Relaxed structures: Sc6ZnSe5

One point defect at a time was put into Sc6ZnSe5: Sc vacancy (site 2 of 2); Se vacancy (site 1 of 3). The perfect cell has 36 atoms. Its lattice was held, and the atoms relaxed.

A neutral Sc vacancy (site 2 of 2) in Sc6ZnSe5 (C2/m), 36-atom cell, relaxed in r2SCAN:
35
Lattice="-1.1198 -5.7986 -6.315 -1.1198 5.7986 -6.315 8.9363 0 -6.3144" pbc="T T T"
Sc 4.501 0.027 -17.358
Sc 6.708 -3.868 -14.195
Sc -0.02 -0.002 -14.194
Sc 6.632 0 -14.182
Sc 3.386 1.86 -14.15
Sc 3.389 -1.866 -14.148
Sc 6.795 3.98 -14.123
Se 7.814 -1.947 -12.637
Zn 4.467 -0.014 -12.619
Sc -1.125 -1.92 -11.056
Sc 5.577 -1.884 -11.102
Sc 2.278 0.02 -11.121
Sc 5.539 1.855 -11.105
Se -0.006 -3.853 -9.472
Se 6.707 -3.799 -9.451
Se 3.341 -1.981 -9.484
Se -0.016 -0.012 -9.496
Se 6.706 0.004 -9.46
Se 3.346 1.974 -9.475
Se 6.687 3.831 -9.493
Se 0.016 3.855 -9.444
Sc 1.127 1.843 -7.882
Sc 1.123 -1.885 -7.847
Sc 4.373 -0.01 -7.848
Zn -1.084 -5.733 -6.258
Se 2.206 -3.873 -6.314
Se 5.596 -1.912 -6.308
Zn 2.222 -0.005 -6.329
Se -1.114 1.925 -6.308
Se 5.582 1.921 -6.318
Se 2.226 3.857 -6.324
Sc 3.282 -1.891 -4.801
Sc 0.067 -0.046 -4.8
Sc 3.302 1.859 -4.8
Se 4.465 -0.009 -3.169

A neutral Sc vacancy (site 2 of 2) in Sc6ZnSe5 (C2/m), 36-atom cell, relaxed in PBEsol:
35
Lattice="-1.1038 -5.7224 -6.2303 -1.1038 5.7224 -6.2303 8.816 0 -6.231" pbc="T T T"
Sc 6.591 -3.768 -14.03
Sc 3.326 -1.879 -13.985
Sc 6.585 -0.012 -14
Sc 3.316 1.874 -13.977
Sc 6.684 3.889 -13.952
Zn 4.409 -0.014 -12.45
Sc 2.208 0.016 -10.955
Sc 5.497 -5.688 -10.867
Sc 5.518 -1.896 -10.933
Sc 5.485 1.868 -10.936
Se 3.3 -1.941 -9.355
Se -0.035 0.013 -9.392
Se 6.599 3.802 -9.376
Se 6.646 -3.758 -9.332
Se 6.619 0.003 -9.331
Se 3.3 1.935 -9.35
Se 0.001 3.793 -9.343
Sc 1.09 -1.89 -7.78
Sc 4.36 -0.007 -7.768
Sc 1.094 1.861 -7.796
Sc 1.136 5.713 -7.801
Se 2.138 -3.819 -6.211
Se -1.083 -1.953 -6.213
Se 5.525 -1.882 -6.226
Zn 2.193 -0.004 -6.248
Se -1.098 1.898 -6.226
Se 5.506 1.894 -6.235
Se 2.196 3.804 -6.243
Zn -1.036 -5.604 -6.133
Sc 3.27 -1.904 -4.719
Sc 0.024 -0.037 -4.716
Sc 3.28 1.876 -4.708
Sc 0.021 3.78 -4.655
Se 4.405 -0.007 -3.125
Se 1.098 1.896 -3.109

A neutral Se vacancy (site 1 of 3) in Sc6ZnSe5 (C2/m), 36-atom cell, relaxed in r2SCAN:
{"group": "C2/m", "cell": {"a": 12.827, "b": 11.597, "c": 10.942, "beta": 115.19}, "sites": [["Sc", "4i", 0.0009, 0.5, 0.2436], ["Sc", "4i", 0.1656, 0, 0.5734], ["Sc", "4i", 0.1694, 0, 0.0945], ["Sc", "8j", 0.0065, 0.1605, 0.2539], ["Sc", "8j", 0.1614, 0.3388, 0.08], ["Sc", "8j", 0.1713, 0.339, 0.5857], ["Se", "4g", 0, 0.1652, 0], ["Se", "4h", 0, 0.1717, 0.5], ["Se", "4i", 0.1661, 0, 0.8333], ["Se", "8j", 0.1652, 0.3294, 0.8318], ["Se", "8j", 0.1674, 0.3333, 0.3338], ["Zn", "2b", 0, 0.5, 0], ["Zn", "4i", 0.1689, 0, 0.3344]]}

A neutral Se vacancy (site 1 of 3) in Sc6ZnSe5 (C2/m), 36-atom cell, relaxed in PBEsol:
{"group": "C2/m", "cell": {"a": 12.655, "b": 11.445, "c": 10.796, "beta": 115.21}, "sites": [["Sc", "4i", 0.002, 0.5, 0.2499], ["Sc", "4i", 0.1663, 0, 0.5778], ["Sc", "4i", 0.1687, 0, 0.0898], ["Sc", "8j", 0.0035, 0.1639, 0.2523], ["Sc", "8j", 0.164, 0.3353, 0.0812], ["Sc", "8j", 0.1691, 0.3353, 0.5842], ["Se", "4g", 0, 0.1649, 0], ["Se", "4h", 0, 0.1694, 0.5], ["Se", "4i", 0.1662, 0, 0.8334], ["Se", "8j", 0.1651, 0.3309, 0.8315], ["Se", "8j", 0.1677, 0.3332, 0.3337], ["Zn", "2b", 0, 0.5, 0], ["Zn", "4i", 0.169, 0, 0.3344]]}
